Relaxed structures: LiPb

One point defect at a time was put into LiPb: Li vacancy; Pb vacancy. The perfect cell has 32 atoms. Its lattice was held, and the atoms relaxed.

LiPb (Pm-3m), relaxed in r2SCAN (VASP):
{"group": "Pm-3m", "cell": {"a": 3.53}, "sites": [["Li", "1b", 0.5, 0.5, 0.5], ["Pb", "1a", 0, 0, 0]]}

A neutral Li vacancy in LiPb (Pm-3m), 32-atom cell, relaxed in r2SCAN (VASP):
{"group": "Fm-3m", "cell": {"a": 14.121}, "sites": [["Li", "4b", 0, 0, 0.5], ["Li", "8c", 0.25, 0.25, 0.25], ["Li", "24d", 0, 0.25, 0.25], ["Li", "24e", 0, 0, 0.2544], ["Pb", "32f", 0.1214, 0.1214, 0.1214], ["Pb", "32f", 0.1262, 0.1262, 0.3738]]}

A neutral Li vacancy in LiPb (Pm-3m), 32-atom cell, relaxed in PBE (GPAW):
{"group": "Fm-3m", "cell": {"a": 14.248}, "sites": [["Li", "4b", 0, 0, 0.5], ["Li", "8c", 0.25, 0.25, 0.25], ["Li", "24d", 0, 0.25, 0.25], ["Li", "24e", 0, 0, 0.2538], ["Pb", "32f", 0.1215, 0.1215, 0.1215], ["Pb", "32f", 0.1262, 0.1262, 0.3738]]}

A neutral Li vacancy in LiPb (Pm-3m), 32-atom cell, relaxed in PBE+D3 (VASP):
{"group": "Fm-3m", "cell": {"a": 14.087}, "sites": [["Li", "4b", 0, 0, 0.5], ["Li", "8c", 0.25, 0.25, 0.25], ["Li", "24d", 0, 0.25, 0.25], ["Li", "24e", 0, 0, 0.2533], ["Pb", "32f", 0.1216, 0.1216, 0.1216], ["Pb", "32f", 0.1261, 0.1261, 0.3739]]}

A neutral Li vacancy in LiPb (Pm-3m), 32-atom cell, relaxed in MS2 (VASP):
{"group": "Fm-3m", "cell": {"a": 14.023}, "sites": [["Li", "4b", 0, 0, 0.5], ["Li", "8c", 0.25, 0.25, 0.25], ["Li", "24d", 0, 0.25, 0.25], ["Li", "24e", 0, 0, 0.2538], ["Pb", "32f", 0.1212, 0.1212, 0.1212], ["Pb", "32f", 0.1261, 0.1261, 0.3739]]}

A neutral Pb vacancy in LiPb (Pm-3m), 32-atom cell, relaxed in r2SCAN (VASP):
{"group": "Fm-3m", "cell": {"a": 14.121}, "sites": [["Li", "32f", 0.1186, 0.1186, 0.1186], ["Li", "32f", 0.1237, 0.1237, 0.3763], ["Pb", "4b", 0, 0, 0.5], ["Pb", "8c", 0.25, 0.25, 0.25], ["Pb", "24d", 0, 0.25, 0.25], ["Pb", "24e", 0, 0, 0.2495]]}

A neutral Pb vacancy in LiPb (Pm-3m), 32-atom cell, relaxed in PBE (GPAW):
{"group": "Fm-3m", "cell": {"a": 14.248}, "sites": [["Li", "32f", 0.1196, 0.1196, 0.1196], ["Li", "32f", 0.1236, 0.1236, 0.3764], ["Pb", "4b", 0, 0, 0.5], ["Pb", "8c", 0.25, 0.25, 0.25], ["Pb", "24d", 0, 0.25, 0.25], ["Pb", "24e", 0, 0, 0.2494]]}

A neutral Pb vacancy in LiPb (Pm-3m), 32-atom cell, relaxed in PBE+D3 (VASP):
{"group": "Fm-3m", "cell": {"a": 14.087}, "sites": [["Li", "32f", 0.1185, 0.1185, 0.1185], ["Li", "32f", 0.1237, 0.1237, 0.3763], ["Pb", "4b", 0, 0, 0.5], ["Pb", "8c", 0.25, 0.25, 0.25], ["Pb", "24d", 0, 0.25, 0.25], ["Pb", "24e", 0, 0, 0.2488]]}

A neutral Pb vacancy in LiPb (Pm-3m), 32-atom cell, relaxed in MS2 (VASP):
{"group": "Fm-3m", "cell": {"a": 14.023}, "sites": [["Li", "32f", 0.1191, 0.1191, 0.1191], ["Li", "32f", 0.1238, 0.1238, 0.3762], ["Pb", "4b", 0, 0, 0.5], ["Pb", "8c", 0.25, 0.25, 0.25], ["Pb", "24d", 0, 0.25, 0.25], ["Pb", "24e", 0, 0, 0.25]]}
